Computed properties of BaCa2Zn2MgCd (R3m)

This crystal was modelled from BaCa2Zn2In2 (R-3m) by making a 1 + 1 superlattice of In and Cd (0001) planes (on the ordered crystal's own axes), then replacing In by Mg.

Our DFT code relaxed the cell in r2SCAN, with our DFT code's soft PAW datasets, plane waves to 500 eV, Gaussian smearing of 0.1 eV. A copy was also relaxed with the hybrid HSE06 (our DFT code) and PBEsol (our DFT code).

Computing times, on virtual CPUs of a shared AMD EPYC server
Method | k-points | One run
r2SCAN (our DFT code) | 9×9×9 | 2.6 min on 1 CPU
PBEsol (our DFT code) | 9×9×9 | 76 s on 1 CPU
LAK (VASP) | 9×9×9 | not given
HSE06 (our DFT code) | 7×7×7 | 3.3 min on 8 CPUs
One run is the wall time to compute the 7-atom cell from scratch, at fixed geometry with those k-points, plus any analysis of its bands, orbitals and charges, which differs between methods.

HSE06 tends to make a metal's bands too wide and its moments too large, so a GGA is often nearer to measurement. The density of states is a broadened average over interpolated bands, and can be 20% or more from the value at the Fermi level itself.

The crystal is trigonal (R3m). Its primitive cell in extended XYZ format, in Å:
7
Lattice="4.8168 0 0 -2.4084 4.1715 0 2.4084 -1.3905 10.7336" pbc="T T T"
Ca 4.817 0 4.176
Ca 0 2.781 6.691
Zn 2.408 1.391 2.559
Zn 2.408 1.391 8.214
Cd 4.817 0 8.2
Mg 0 2.781 2.464
Ba 0 2.781 10.63

Formation energy (eV/atom): r2SCAN gives −0.152, HSE06 gives −0.129, PBEsol gives −0.125
Volume per atom (Å³): r2SCAN gives 30.81, HSE06 gives 31.90, PBEsol gives 29.41
Bulk modulus (GPa): r2SCAN gives 24, PBEsol gives 25
Density of states at E_F (states/eV per atom): r2SCAN gives 0.83, HSE06 gives 0.73, PBEsol gives 0.87
Shear modulus (GPa): r2SCAN gives 10, PBEsol gives 11
Debye temperature from elasticity (K): r2SCAN gives 175, PBEsol gives 179

It has no band gap in r2SCAN. It has none in HSE06 either.

At 0 K, PBEsol finds no imaginary vibration at the zone centre, though the machine-learned potential PET-OMAD-S finds a vibration that is very soft or unstable.